Relaxed structures from a DFT study of interstitial Si in Sc2O3 (Ia-3)

They can include metastable forms and reference structures, such as a clean host or a free molecule. Learned potentials proposed many of the starting structures, and made any amorphous part.

A periodic cell (O48Sc32Si, charge +1, net moment 1 μB), relaxed in DD-RSH-CAM:
81
Lattice="0 0 -9.8336 0 9.8336 0 9.8336 0 0" pbc="T T T"
Sc 7.334 2.061 -9.774
Sc 2.494 2.819 -9.806
Sc 0.01 4.946 -9.787
Sc 9.823 9.772 -9.764
O 3.555 1.292 -8.894
O 6.302 3.612 -8.889
O 1.371 6.247 -8.93
O 8.442 8.518 -8.875
O 0.945 3.53 -8.572
O 5.877 6.281 -8.563
O 3.975 8.437 -8.563
O 6.21 0.914 -8.455
O 8.907 1.369 -8.489
O 3.666 3.98 -8.494
O 8.546 5.86 -8.429
O 1.302 8.877 -8.427
Sc 4.947 2.454 -7.775
Sc 9.832 7.373 -7.749
Sc 2.215 5.001 -7.48
Sc 7.048 4.903 -7.389
Sc 2.832 9.815 -7.383
Sc 7.704 9.812 -7.363
Sc 4.949 7.381 -7.056
Sc 0.068 2.449 -6.989
O 4.094 1.345 -6.275
O 8.575 3.952 -6.254
O 3.687 5.897 -6.32
O 6.209 8.871 -6.274
O 1.368 0.925 -6.239
O 5.866 3.527 -6.226
O 0.997 6.376 -6.242
O 8.856 8.376 -6.22
O 1.611 3.762 -6.086
O 8.412 1.216 -5.851
O 6.342 6.197 -5.893
O 3.552 8.539 -5.876
Sc 2.72 2.302 -5.148
Sc 0.09 5.051 -5.058
Sc 7.294 2.75 -4.973
Sc 9.81 9.66 -4.984
Sc 4.982 4.964 -4.915
Sc 2.52 7.036 -4.92
Sc 7.353 7.681 -4.901
Sc 4.901 9.799 -4.902
Si 0.374 2.492 -4.114
O 6.263 1.266 -3.965
O 3.665 3.669 -4.017
O 8.484 6.11 -3.991
O 1.401 8.524 -3.971
O 3.491 1.01 -3.597
O 1.311 5.853 -3.577
O 3.988 6.297 -3.626
O 5.842 8.437 -3.616
O 8.898 3.325 -3.524
O 6.282 3.949 -3.549
O 8.507 8.767 -3.535
O 0.332 1.065 -3.318
Sc 4.921 2.446 -2.813
Sc 0.006 7.335 -2.799
Sc 2.784 4.868 -2.49
Sc 7.722 4.91 -2.425
Sc 2.083 9.803 -2.444
Sc 7.039 9.805 -2.448
Sc 4.905 7.362 -2.112
Sc 9.791 2.421 -1.663
O 6.224 5.849 -1.411
O 3.608 8.897 -1.415
O 5.841 1.362 -1.3
O 3.97 3.526 -1.327
O 1.294 4.001 -1.3
O 8.88 6.288 -1.295
O 0.936 8.434 -1.29
O 8.475 0.877 -1.227
O 3.535 6.199 -0.958
O 1.401 1.262 -0.859
O 8.404 3.634 -0.858
O 6.286 8.52 -0.947
Sc 4.935 4.91 -0.04
Sc 7.371 7.021 -0.004
Sc 2.465 7.723 -0.026
Sc 4.907 9.821 -0.02

A periodic cell (O48Sc32Si), relaxed in DD-RSH-CAM:
81
Lattice="0 0 -9.8336 0 9.8336 0 9.8336 0 0" pbc="T T T"
Sc 7.359 2.061 -9.778
Sc 2.492 2.829 -9.784
Sc 0.011 4.945 -9.759
Sc 9.821 9.791 -9.767
O 3.569 1.296 -8.897
O 6.305 3.613 -8.893
O 1.376 6.246 -8.91
O 8.452 8.508 -8.89
O 5.874 6.281 -8.568
O 3.988 8.426 -8.577
O 6.208 0.907 -8.472
O 8.912 1.369 -8.495
O 0.95 3.533 -8.531
O 3.67 3.98 -8.48
O 1.309 8.867 -8.45
O 8.545 5.872 -8.418
Sc 4.962 2.449 -7.771
Sc 0.006 7.386 -7.732
Sc 2.202 4.993 -7.459
Sc 7.045 4.904 -7.385
Sc 2.845 9.808 -7.403
Sc 7.697 9.801 -7.384
Sc 4.942 7.37 -7.056
Sc 0.062 2.434 -6.932
O 1.387 0.892 -6.336
O 4.094 1.353 -6.27
O 8.573 3.974 -6.26
O 3.682 5.892 -6.317
O 6.203 8.859 -6.294
O 5.875 3.528 -6.226
O 0.988 6.359 -6.225
O 8.87 8.398 -6.215
O 1.616 3.766 -6.047
O 8.324 1.197 -5.911
O 6.342 6.199 -5.895
O 3.555 8.537 -5.883
Sc 2.687 2.284 -5.128
Sc 7.332 2.757 -4.969
Sc 0.095 5.018 -5.024
Sc 9.796 9.773 -4.976
Sc 4.986 4.959 -4.913
Sc 2.509 7.05 -4.917
Sc 7.367 7.691 -4.912
Sc 4.909 9.797 -4.914
Si 0.407 2.483 -4.083
O 6.268 1.268 -3.967
O 3.696 3.651 -4.042
O 8.485 6.115 -3.995
O 1.391 8.547 -3.988
O 3.501 0.988 -3.606
O 1.305 5.878 -3.566
O 3.977 6.285 -3.633
O 5.833 8.431 -3.626
O 8.87 3.338 -3.54
O 6.278 3.952 -3.542
O 8.489 8.77 -3.536
O 0.286 1.029 -3.263
Sc 4.926 2.445 -2.82
Sc 9.831 7.357 -2.811
Sc 2.748 4.809 -2.518
Sc 7.738 4.898 -2.431
Sc 2.061 9.822 -2.449
Sc 7.04 9.809 -2.446
Sc 4.896 7.351 -2.12
Sc 0.01 2.449 -1.684
O 6.223 5.841 -1.414
O 3.6 8.893 -1.424
O 5.84 1.366 -1.301
O 3.968 3.516 -1.326
O 8.886 6.29 -1.293
O 0.934 8.44 -1.296
O 8.47 0.877 -1.225
O 1.303 4.039 -1.232
O 3.53 6.189 -0.963
O 8.419 3.641 -0.852
O 6.285 8.515 -0.949
O 1.415 1.275 -0.837
Sc 4.929 4.912 -0.045
Sc 7.373 7.014 -0.013
Sc 2.464 7.715 -0.033
Sc 4.906 9.822 -0.036

A periodic cell (O48Sc32Si, charge -1, net moment 1 μB), relaxed in DD-RSH-CAM:
81
Lattice="0 0 -9.8336 0 9.8336 0 9.8336 0 0" pbc="T T T"
Sc 4.853 0.027 -9.797
Sc 9.78 0.021 -9.831
Sc 7.402 2.212 -9.766
Sc 0.018 4.984 -9.814
Sc 7.393 7.092 -9.821
Sc 2.376 2.762 -9.734
Sc 4.962 4.993 -9.738
O 1.391 6.264 -8.864
O 3.401 1.235 -8.773
O 8.426 8.589 -8.847
O 6.519 3.743 -8.699
O 6.2 0.977 -8.478
O 8.873 1.432 -8.511
O 0.88 3.607 -8.488
O 5.912 6.391 -8.506
O 3.962 8.458 -8.549
O 8.575 5.939 -8.424
O 1.266 8.912 -8.433
O 3.589 4.066 -8.312
Sc 4.906 2.534 -7.789
Sc 0.005 7.428 -7.691
Sc 7.727 0.051 -7.363
Sc 2.77 0.003 -7.349
Sc 2.088 4.971 -7.337
Sc 7.09 5.006 -7.311
Sc 9.818 2.511 -6.998
Sc 4.917 7.401 -7.028
O 1.276 0.977 -6.283
O 3.618 5.925 -6.275
O 6.23 8.896 -6.343
O 3.997 1.428 -6.247
O 5.852 3.581 -6.188
O 8.569 4.043 -6.249
O 0.936 6.359 -6.163
O 8.899 8.508 -6.177
O 8.469 1.347 -5.851
O 3.546 8.546 -5.884
O 1.365 3.664 -5.836
O 6.296 6.278 -5.819
Sc 2.435 2.114 -4.979
Sc 4.927 9.819 -5.02
Sc 0.02 0.04 -4.86
Sc 7.405 2.881 -4.945
Sc 0.018 4.967 -4.858
Sc 4.931 4.989 -4.941
Sc 2.46 7.087 -4.879
Sc 7.395 7.766 -4.895
O 6.346 1.276 -4.068
O 3.513 3.668 -4.009
O 1.379 8.587 -3.974
O 8.464 6.264 -3.947
O 3.592 0.827 -3.798
O 0.964 1.457 -3.58
O 8.899 3.59 -3.595
O 6.254 4.036 -3.645
O 3.979 6.342 -3.604
O 5.877 8.475 -3.63
O 1.319 5.907 -3.485
O 8.545 8.944 -3.501
Sc 4.885 2.411 -3.23
Sc 0.036 7.454 -2.782
Sc 7.024 0.032 -2.467
Sc 7.685 4.947 -2.434
Sc 2.826 4.966 -2.437
Sc 2.244 0.26 -2.338
Sc 9.816 2.511 -2.067
Sc 4.927 7.416 -2.096
O 3.478 1.938 -1.589
O 8.465 1.001 -1.365
O 6.239 5.973 -1.356
O 3.635 8.898 -1.365
O 5.848 1.451 -1.349
O 1.346 4.018 -1.341
O 8.912 6.361 -1.274
O 0.965 8.533 -1.28
Si 4.755 2.769 -0.898
O 8.481 3.689 -0.922
O 3.545 6.229 -0.93
O 6.293 8.621 -0.929
O 1.17 1.352 -0.824
Sc 2.439 7.757 -0.002

A periodic cell (O48Sc32Si, charge -2), relaxed in DD-RSH-CAM:
81
Lattice="0 0 -9.8336 0 9.8336 0 9.8336 0 0" pbc="T T T"
Sc 0.004 4.989 -9.818
Sc 7.373 7.105 -9.821
Sc 2.377 2.794 -9.725
Sc 4.988 4.983 -9.705
O 1.389 6.271 -8.863
O 8.421 8.596 -8.855
O 3.392 1.289 -8.735
O 6.544 3.757 -8.632
O 3.948 8.496 -8.566
O 6.17 0.991 -8.515
O 8.852 1.446 -8.524
O 0.871 3.634 -8.483
O 5.923 6.416 -8.487
O 8.58 5.955 -8.419
O 1.261 8.924 -8.436
O 3.604 4.065 -8.254
Sc 4.917 2.541 -7.763
Sc 0.007 7.442 -7.69
Sc 2.777 0.006 -7.358
Sc 7.705 0.079 -7.405
Sc 2.087 4.972 -7.328
Sc 7.105 5.033 -7.286
Sc 9.806 2.51 -7.019
Sc 4.901 7.412 -7.044
O 6.228 8.893 -6.362
O 1.279 0.986 -6.288
O 3.61 5.931 -6.257
O 4.01 1.419 -6.234
O 5.856 3.577 -6.162
O 8.577 4.046 -6.238
O 0.94 6.366 -6.153
O 8.895 8.522 -6.192
O 8.475 1.348 -5.865
O 3.54 8.545 -5.883
O 1.372 3.663 -5.83
O 6.277 6.282 -5.802
Sc 2.449 2.115 -4.974
Sc 4.935 9.802 -5.024
Sc 0.026 0.041 -4.873
Sc 7.41 2.876 -4.942
Sc 4.922 4.966 -4.924
Sc 2.471 7.075 -4.857
Sc 7.398 7.763 -4.908
Sc 0.03 4.962 -4.842
O 6.368 1.252 -4.111
O 3.526 3.624 -3.97
O 8.468 6.261 -3.952
O 1.389 8.588 -3.973
O 3.586 0.806 -3.794
O 0.973 1.458 -3.581
O 8.902 3.585 -3.592
O 6.261 4.023 -3.636
O 3.987 6.315 -3.584
O 5.884 8.453 -3.641
O 1.326 5.903 -3.472
O 8.568 8.922 -3.524
Sc 4.924 2.338 -3.209
Sc 0.047 7.446 -2.782
Sc 7.039 0.001 -2.466
Sc 2.865 4.937 -2.376
Sc 7.678 4.941 -2.432
Sc 2.23 0.243 -2.335
Sc 9.808 2.508 -2.062
Sc 4.931 7.404 -2.082
O 3.569 1.759 -1.476
O 8.492 0.998 -1.393
O 5.918 1.35 -1.447
O 6.242 5.959 -1.351
O 3.61 8.857 -1.404
O 1.324 4.017 -1.343
O 8.904 6.372 -1.274
O 0.954 8.538 -1.279
Si 4.678 2.909 -0.932
O 8.469 3.701 -0.933
O 3.556 6.238 -0.908
O 6.282 8.6 -0.941
O 1.179 1.364 -0.83
Sc 4.773 0.16 -0.097
Sc 9.759 0.054 0.001
Sc 7.262 2.258 -0.026
Sc 2.45 7.761 0

A periodic cell (O48Sc32Si, charge +1, atomic moments summing to 0.6 μB), relaxed in r2SCAN:
81
Lattice="0 0 -9.8336 0 9.8336 0 9.8336 0 0" pbc="T T T"
Sc 7.362 2.081 -9.811
Sc 2.466 2.842 -9.809
Sc 4.938 4.906 -9.825
Sc 9.812 4.897 -9.789
Sc 7.365 7.039 -9.806
Sc 2.446 7.706 -9.811
Sc 4.854 9.823 -9.778
Sc 0.077 9.822 -9.652
O 3.498 1.297 -8.891
O 6.346 3.614 -8.904
O 1.366 6.205 -8.879
O 8.441 8.516 -8.774
O 8.892 1.418 -8.525
O 0.954 3.539 -8.536
O 5.855 6.298 -8.527
O 3.966 8.428 -8.525
O 6.202 0.927 -8.426
O 3.654 3.985 -8.421
O 8.534 5.837 -8.42
O 1.299 8.854 -8.359
Sc 4.943 2.464 -7.729
Sc 9.816 7.351 -7.684
Sc 7.021 4.907 -7.364
Sc 2.138 4.953 -7.379
Sc 2.835 9.83 -7.379
Sc 7.715 0.008 -7.332
Sc -0.001 2.521 -7.027
Sc 4.922 7.368 -7.019
O 1.323 0.996 -6.391
O 8.542 3.996 -6.306
O 3.653 5.868 -6.291
O 6.206 8.883 -6.299
O 4.02 1.376 -6.246
O 5.865 3.523 -6.195
O 0.97 6.353 -6.19
O 8.917 8.466 -6.108
O 1.407 3.693 -5.884
O 3.499 8.551 -5.858
O 8.483 1.301 -5.836
O 6.342 6.217 -5.842
Sc 0.143 0.077 -5.051
Sc 2.562 2.213 -5.006
Sc 9.826 4.982 -4.962
Sc 4.871 0.007 -4.948
Sc 7.4 2.79 -4.871
Sc 4.955 4.937 -4.907
Sc 2.471 7.043 -4.906
Sc 7.348 7.723 -4.904
O 6.229 1.29 -4.017
O 3.559 3.67 -3.986
O 1.354 8.573 -3.952
O 8.455 6.271 -3.944
O 1.154 1.599 -3.766
O 8.932 3.638 -3.677
O 3.975 6.317 -3.62
O 5.769 8.388 -3.647
O 3.658 0.941 -3.52
O 6.232 3.979 -3.515
O 1.305 5.852 -3.515
O 8.456 8.906 -3.34
Sc 4.892 2.498 -2.824
Sc 0.055 7.294 -2.751
Si 9.032 0.403 -2.492
Sc 2.866 4.945 -2.453
Sc 2.077 0.065 -2.449
Sc 7.729 4.914 -2.445
Sc 6.576 9.797 -2.429
Sc 0.249 2.733 -2.304
Sc 4.865 7.333 -2.06
O 6.212 5.832 -1.377
O 3.58 8.911 -1.386
O 5.769 1.419 -1.259
O 3.98 3.539 -1.285
O 1.359 4.117 -1.337
O 8.887 6.276 -1.258
O 0.924 8.418 -1.215
O 8.229 0.32 -1.052
O 8.514 3.491 -1.009
O 1.33 1.368 -0.921
O 3.528 6.207 -0.904
O 6.161 8.476 -0.868

A periodic cell (O48Sc32Si, charge -1, atomic moments summing to 0.6 μB), relaxed in r2SCAN:
81
Lattice="0 0 -9.8336 0 9.8336 0 9.8336 0 0" pbc="T T T"
Sc 7.354 2.109 -9.771
Sc 2.495 2.88 -9.81
Sc 0.009 4.985 -9.813
Sc 0.02 9.812 -9.725
O 3.545 1.341 -8.902
O 6.295 3.667 -8.917
O 1.384 6.272 -8.944
O 8.449 8.548 -8.871
O 0.935 3.566 -8.567
O 5.851 6.374 -8.602
O 3.993 8.502 -8.584
O 6.188 0.971 -8.452
O 8.924 1.438 -8.508
O 3.661 4.051 -8.492
O 8.535 5.916 -8.466
O 1.314 8.887 -8.388
Sc 4.901 2.51 -7.751
Sc 9.828 7.397 -7.724
Sc 2.81 0.052 -7.391
Sc 2.176 5.013 -7.445
Sc 6.999 4.975 -7.416
Sc 7.687 9.832 -7.401
Sc 4.922 7.429 -7.067
Sc 9.827 2.533 -6.965
O 8.51 4.069 -6.437
O 1.282 0.975 -6.277
O 5.779 3.611 -6.26
O 3.664 5.933 -6.334
O 6.179 8.917 -6.321
O 3.964 1.439 -6.232
O 1 6.409 -6.248
O 8.886 8.452 -6.192
O 8.318 1.243 -5.971
O 1.597 3.748 -6.035
O 6.318 6.262 -5.884
O 3.495 8.587 -5.908
Sc 2.492 2.21 -4.982
Sc 7.285 2.779 -5.03
Sc 0.035 5.006 -5.025
Sc 4.854 0.009 -4.918
Sc 9.766 0.037 -4.943
Sc 4.933 4.992 -4.93
Sc 2.471 7.091 -4.93
Sc 7.36 7.755 -4.912
O 6.092 1.349 -4.109
Si 9.664 2.796 -4.002
O 3.546 3.7 -3.997
O 8.451 6.215 -3.995
O 1.386 8.63 -3.992
O 0.941 1.482 -3.555
O 6.255 4.02 -3.571
O 1.312 5.956 -3.551
O 3.996 6.379 -3.645
O 5.878 8.523 -3.639
O 3.555 0.996 -3.54
O 8.554 8.898 -3.534
O 8.374 1.947 -3.316
Sc 4.899 2.512 -2.854
Sc 0.01 7.413 -2.818
Sc 7.142 0.249 -2.582
Sc 7.752 4.944 -2.485
Sc 2.773 4.955 -2.478
Sc 2.107 0.034 -2.443
Sc 4.957 7.451 -2.133
Sc 9.804 2.399 -1.67
O 6.234 5.901 -1.453
O 3.636 8.946 -1.429
O 5.873 1.473 -1.332
O 3.987 3.579 -1.319
O 1.329 4.037 -1.301
O 8.904 6.345 -1.311
O 0.957 8.46 -1.28
O 8.502 0.795 -1.125
O 3.542 6.259 -0.965
O 6.317 8.605 -0.957
O 8.415 3.668 -0.899
O 1.457 1.259 -0.83
Sc 4.94 0.045 -0.06
Sc 4.944 4.963 -0.064
Sc 7.381 7.09 -0.049
Sc 2.481 7.764 -0.021
